Trigonal CsNaTlBi from first principles

CsNaTlBi was built from CsLiTlBi (R3m) by replacing Li by Na.

Method
r2SCAN: meta-GGA DFT (VASP), gave the structure
PBEsol: plane-wave DFT (GPAW), relaxed for itself
MACE-MPA-0: machine-learned potential, relaxed for itself
MGGAC: meta-GGA DFT (VASP), at the r2SCAN geometry

Computing times, on virtual CPUs of a shared Intel Xeon server
Method | k-points | One run
r2SCAN (VASP) | 9×9×9 | not given
r2SCAN (GPAW) | 9×9×9 | 5.2 min on 8 CPUs
PBEsol (GPAW) | 9×9×9 | 3.2 min on 2 CPUs
MGGAC (VASP) | 9×9×9 | not given
HSE06 (VASP) | 5×5×5 | not given
MACE-MPA-0 | n/a | under 1 s on 1 CPU
One run is the wall time to compute the 4-atom cell from scratch, at fixed geometry with those k-points, plus any analysis of its bands, orbitals and charges, which differs between methods.

Spin-orbit coupling is left out of the properties listed below, though the crystal holds Bi and Tl. MGGAC is a meta-GGA whose exchange comes from a model hole and depends on the kinetic energy density alone.

Structure
The crystal is trigonal (R3m). Its primitive cell in extended XYZ format, in Å:
4
Lattice="-2.6531 4.5954 0 2.6531 4.5954 0 -2.6531 -1.5318 -6.7821" pbc="T T T"
Na -2.653 4.595 -4.09
Cs -2.653 4.595 -0.087
Tl 0 3.064 -2.459
Bi -2.653 1.532 -3.958

Stability
At 0 K, PBEsol finds no imaginary vibration at the zone centre.

Properties
Property | Method and value
Band gap (eV) | r2SCAN gives 0.52, PBEsol gives 0.21, MGGAC gives 0.66
Formation energy (eV/atom) | r2SCAN gives −0.387, PBEsol gives −0.276, MACE-MPA-0 gives −0.284
Volume per atom (Å³) | r2SCAN gives 41.34, PBEsol gives 39.24, MACE-MPA-0 gives 42.99
Bulk modulus (GPa) | MACE-MPA-0 gives 11
Harmonic-mean electron mass (m_e) | MGGAC gives 0.317
Harmonic-mean hole mass (m_e) | r2SCAN gives 0.40, MGGAC gives 0.45
Highest TO phonon at Γ (cm⁻¹) | PBEsol gives 181, MACE-MPA-0 gives 153

In r2SCAN the gap is indirect; the valence edge is mainly Bi p.